Crystal record: ZrPdSi2 (P4/nmm)

This crystal was modelled from ZrAuSi2 (P4/nmm; itself made from ZrCuSi2 by substitution) by replacing Au by Pd.

Method
We optimised the atoms and lattice with plane-wave PBEsol in VASP, keeping the symmetry. For comparison we relaxed it with the machine-learned potential MACE-MPA-0.

Computing times, on virtual CPUs of a shared server
Method | k-points | One run
PBEsol (VASP) | 10×10×4 | 1.7 min on 1 CPU
MACE-MPA-0 | n/a | under 1 s on 1 CPU
One run is the wall time to compute the 8-atom cell from scratch, at fixed geometry with those k-points, plus any analysis of its bands, orbitals and charges, which differs between methods.

The density of states is a broadened average over interpolated bands, and can be 20% or more from the value at the Fermi level itself.

Properties
Method | Formation energy (eV/atom) | Volume per atom (Å³) | Bulk modulus (GPa) | Density of states at E_F (states/eV per atom)
PBEsol | −0.734 | 15.98 | n/a | 0.52
MACE-MPA-0 | −0.670 | 16.48 | 138 | n/a

It has no band gap in PBEsol, and the states at the Fermi level are mainly Zr d and Pd d.

Stability
At 0 K, MACE-MPA-0 finds no imaginary vibration in a supercell of 32 atoms.

Structure
{"space_group": "P4/nmm (No. 129, origin choice 1)", "abc_angstrom": [3.771, 3.771, 8.988], "angles": [90, 90, 90], "sites": [["Si", "2c", 0, 0.5, 0.1822], ["Si", "2b", 0, 0, 0.5], ["Zr", "2c", 0.5, 0, 0.2685], ["Pd", "2a", 0, 0, 0]]}